Relaxed structures: Ca2Ir3PdGe4

One point defect at a time was put into Ca2Ir3PdGe4: Pd-on-Ca antisite; Ge interstitial. The perfect cell has 30 atoms. Its lattice was held, and the atoms relaxed.

Ca2Ir3PdGe4 (P-4m2), relaxed in r2SCAN:
{"group": "P-4m2", "cell": {"a": 4.205, "c": 10.25}, "sites": [["Ca", "2g", 0, 0.5, 0.7457], ["Ge", "1c", 0.5, 0.5, 0.5], ["Ge", "1d", 0, 0, 0.5], ["Ge", "2g", 0, 0.5, 0.1333], ["Ir", "1a", 0, 0, 0], ["Ir", "2g", 0, 0.5, 0.3714], ["Pd", "1b", 0.5, 0.5, 0]]}

Ca2Ir3PdGe4 (P-4m2), relaxed in PBEsol:
{"group": "P-4m2", "cell": {"a": 4.161, "c": 10.314}, "sites": [["Ca", "2g", 0, 0.5, 0.747], ["Ge", "1c", 0.5, 0.5, 0.5], ["Ge", "1d", 0, 0, 0.5], ["Ge", "2g", 0, 0.5, 0.1339], ["Ir", "1a", 0, 0, 0], ["Ir", "2g", 0, 0.5, 0.3704], ["Pd", "1b", 0.5, 0.5, 0]]}

A neutral Pd-on-Ca antisite in Ca2Ir3PdGe4 (P-4m2), 30-atom cell, relaxed in r2SCAN:
30
Lattice="4.2053 4.2053 0 -8.4105 4.2053 0 0 0 10.2502" pbc="T T T"
Ir -0.006 4.201 0.015
Pd -2.097 6.289 0.009
Ir -8.404 4.205 0.076
Pd -6.313 6.298 0.052
Ge -6.299 4.194 1.394
Ge -2.077 4.157 1.391
Ge 2.083 4.223 1.37
Pd -0.466 2.095 2.211
Ca -4.199 6.239 2.61
Ca -0.021 6.29 2.636
Ir -2.055 4.065 3.818
Ir -6.444 4.21 3.811
Ir 2.352 4.413 3.771
Ge 2.097 2.224 4.922
Ge 0.167 4.173 4.947
Ge -4.27 4.138 5.07
Ge -2.186 6.224 5.097
Ge 0.054 0.082 5.329
Ge -1.956 2.133 5.311
Ir -0.013 6.21 6.371
Ir -4.325 6.258 6.425
Ir 0.209 2.253 6.543
Ca -2.127 4.193 7.625
Ca -6.308 4.159 7.658
Ca 2.185 4.276 7.727
Ge -0.01 6.281 8.845
Ge -4.222 6.328 8.907
Ge 0.01 2.091 8.961
Pd -2.151 2.105 10.224
Ir -4.208 4.195 10.232

A neutral Pd-on-Ca antisite in Ca2Ir3PdGe4 (P-4m2), 30-atom cell, relaxed in PBEsol:
30
Lattice="4.1612 4.1612 0 -8.3224 4.1612 0 0 0 10.3142" pbc="T T T"
Ir -0.015 4.153 0.022
Pd -2.09 6.218 0.015
Pd 2.064 2.064 0.054
Ir 4.152 4.154 0.057
Ge -2.059 4.102 1.419
Ge -6.26 4.155 1.417
Ge 2.047 4.158 1.401
Pd -0.285 2.027 2.162
Ca -4.164 6.162 2.616
Ca -0.045 6.226 2.637
Ir -2.04 3.986 3.836
Ir -6.423 4.172 3.827
Ir 2.388 4.443 3.776
Ge 2.083 2.235 4.898
Ge 0.185 4.153 4.926
Ge -4.253 4.073 5.095
Ge -2.181 6.146 5.119
Ge 0.056 0.102 5.414
Ge -1.933 2.124 5.4
Ir -0.032 6.12 6.43
Ir -4.313 6.181 6.462
Ir 0.252 2.289 6.587
Ca -6.252 4.105 7.72
Ca -2.126 4.152 7.689
Ca 2.171 4.244 7.809
Ge -0.014 6.212 8.906
Ge -4.192 6.251 8.945
Ge 0.01 2.074 8.996
Pd -2.114 2.071 10.309
Ir -4.173 4.144 10.306

A neutral Ge interstitial in Ca2Ir3PdGe4 (P-4m2), 30-atom cell, relaxed in r2SCAN:
31
Lattice="4.2053 4.2053 0 -8.4105 4.2053 0 0 0 10.2502" pbc="T T T"
Pd -2.129 2.176 0.076
Pd 2.103 2.17 0.06
Ir -4.223 4.205 0.123
Ir 0.018 4.341 0.123
Pd -2.077 6.37 0.076
Ge -6.36 4.275 1.427
Ge -2.103 4.273 1.405
Ge 2.155 4.271 1.427
Ca -0.003 2.159 2.612
Ca -4.202 6.388 2.612
Ca -4.205 2.17 2.681
Ir 2.01 4.235 3.849
Ir -6.215 4.311 3.849
Ir -2.103 4.273 3.802
Ge 0 0.068 4.903
Ge -2.131 2.158 5.116
Ge -2.074 6.388 5.116
Ge 2.103 2.17 5.231
Ge -0.088 4.22 5.171
Ge -4.117 4.327 5.171
Ir -0.074 2.047 6.475
Ir -4.205 2.17 6.45
Ir -4.131 6.499 6.475
Ca -5.759 4.294 7.63
Ca 1.553 4.252 7.63
Ca -2.103 4.273 7.658
Ge 0 0.068 7.775
Ge -4.205 2.17 8.918
Ge -0.053 2.311 9.03
Ge -4.153 6.236 9.03
Ir 0 0.068 10.229

A neutral Ge interstitial in Ca2Ir3PdGe4 (P-4m2), 30-atom cell, relaxed in PBEsol:
31
Lattice="4.1612 4.1612 0 -8.3224 4.1612 0 0 0 10.3142" pbc="T T T"
Pd 2.081 2.148 0.049
Pd -2.104 2.153 0.08
Ir -4.178 4.157 0.128
Ir 0.016 4.299 0.128
Pd -2.058 6.303 0.08
Ge -6.295 4.235 1.441
Ge -2.081 4.228 1.43
Ge 2.133 4.221 1.441
Ca -0.009 2.135 2.622
Ca -4.152 6.322 2.622
Ca -4.161 2.148 2.687
Ir -2.081 4.228 3.823
Ir 1.987 4.182 3.86
Ir -6.148 4.275 3.86
Ge 0 0.067 4.945
Ge -2.116 2.129 5.141
Ge -2.045 6.328 5.141
Ge -0.082 4.18 5.208
Ge -4.079 4.277 5.208
Ge 2.081 2.148 5.274
Ir -0.081 2.036 6.52
Ir -4.161 2.148 6.507
Ir -4.08 6.421 6.52
Ca -5.698 4.246 7.684
Ca -2.081 4.228 7.704
Ca 1.536 4.21 7.684
Ge 0 0.067 7.83
Ge -4.161 2.148 8.969
Ge -0.057 2.296 9.072
Ge -4.105 6.161 9.072
Ir 0 0.067 10.291
